Relaxed structures: GeSe

In GeSe, every Ge atom was replaced by Sn or Pb. Each began in the structure of GeSe, and the atoms and the lattice relaxed within its symmetry.

SnSe (Fm-3m), held on the lattice of GeSe, relaxed in r2SCAN (VASP):
{"group": "Fm-3m", "cell": {"a": 5.619}, "sites": [["Se", "4b", 0, 0, 0.5], ["Sn", "4a", 0, 0, 0]]}
